Pb3ZnO4 (P4/mmm)

Pb3ZnO4 was built from Ca3CdO4 (P4/mmm) by replacing Cd by Mg, then replacing Ca by Pb, then replacing Mg by Zn.

Method
rVV10: plane-wave DFT (our DFT code), gave the structure
r2SCAN+rVV10: meta-GGA DFT (our DFT code), relaxed for itself
LDA: plane-wave DFT (VASP), relaxed for itself

Computing times, on virtual CPUs of a shared Intel Xeon (Granite Rapids) server
Method | k-points | One run
rVV10 (our DFT code) | 7×7×2 | 54 s on 1 CPU
LDA (VASP) | 7×7×2 | not given
r2SCAN+rVV10 (our DFT code) | 7×7×2 | 60 s on 1 CPU
One run is the wall time to compute the 8-atom cell from scratch, at fixed geometry with those k-points, plus any analysis of its bands, orbitals and charges, which differs between methods.

A machine-learned potential finds that this structure, once disturbed, distorts and gains at least 107 meV per atom. The geometry comes from the rVV10 functional, which tends to make lattice constants too large, by up to about 3%.

Properties
Property | rVV10 | r2SCAN+rVV10 | LDA
Formation energy (eV/atom) | −1.136 | n/a | n/a
Volume per atom (Å³) | 17.55 | 17.02 | 16.12
Highest TO phonon at Γ (cm⁻¹) | 507 | 580 | n/a

It has no band gap in rVV10.

Stability
At 0 K, r2SCAN+rVV10 finds it unstable, with imaginary vibration at the zone centre (down to 324i cm⁻¹).

Structure
The crystal is tetragonal (P4/mmm). Its primitive cell in fractional coordinates:
a, b, c = 3.591, 3.591, 10.887 Å; α, β, γ = 90°, 90°, 90°
O 0 0 0.1772
O 0.5 0.5 0
O 0 0 0.8228
O 0.5 0.5 0.5
Pb 0.5 0.5 0.7888
Pb 0 0 0.5
Pb 0.5 0.5 0.2112
Zn 0 0 0

Zn has 6 O at 1.93 to 2.54 Å.